Crystal record: Rb2Li2MgZnSe4 (C222)

This crystal was derived from RbLiZnSe2 (I-4m2) by replacing 50% of the Zn by Mg in an ordered pattern.

Method
The geometry is from r2SCAN (our DFT code, 500 eV cutoff) under symmetry constraints. Single-point runs followed with the hybrid HSE06 (our DFT code). Values from PBEsol (our DFT code) follow a separate relaxation.

Computing times, on virtual CPUs of a shared AMD EPYC server
Method | k-points | One run
r2SCAN (our DFT code) | 4×4×4 | 62 s on 1 CPU
PBEsol (our DFT code) | 4×4×4 | 29 s on 1 CPU
mBEEF (VASP) | 4×4×4 | not given
r2SCAN+D3(BJ)-ATM (our DFT code) | 4×4×4 | 77 s on 1 CPU
HSE06 (our DFT code) | 2×3×3 | 72 s on 1 CPU
DD-RSH-CAM (our DFT code) | 2×3×3 | 94 s on 1 CPU
One run is the wall time to compute the 10-atom cell from scratch, at fixed geometry with those k-points, plus any analysis of its bands, orbitals and charges, which differs between methods. One run of DD-RSH-CAM (our DFT code) leaves out the run for its permittivity.

Properties
Band gap (eV): r2SCAN gives 2.81, HSE06 gives 3.19, PBEsol gives 2.17
Formation energy (eV/atom): r2SCAN gives −1.376, PBEsol gives −1.173
Volume per atom (Å³): r2SCAN gives 25.33, PBEsol gives 24.57
Mean static permittivity: r2SCAN gives 8.9, PBEsol gives 9.9
Bulk modulus (GPa): PBEsol gives 26
Harmonic-mean electron mass (m_e): r2SCAN gives 0.246, PBEsol gives 0.210

In r2SCAN the gap is indirect; the valence edge is mainly Se p. The hybrid DD-RSH-CAM in our DFT code disagrees on the band gap, giving 4.06 eV.

Stability
At 0 K, r2SCAN finds no imaginary vibration at the zone centre. Its r2SCAN energy of mixing from RbLiZnSe2 and RbLiMgSe2 in the I-4m2 structure is +3 meV/atom.

Structure
The crystal is orthorhombic (C222). Its primitive cell in extended XYZ format, in Å:
10
Lattice="-4.225 4.225 0 -4.2236 -4.2236 0 2.1118 2.1118 7.0976" pbc="T T T"
Li -2.113 4.225 3.549
Li -2.112 0 3.549
Mg -4.225 2.113 3.549
Zn 0 2.112 3.549
Se 0.001 0.046 4.979
Se -4.225 -0.046 4.979
Se -2.066 2.113 2.119
Se -2.158 -2.113 2.119
Rb -0.017 0.017 0
Rb -4.208 -0.016 0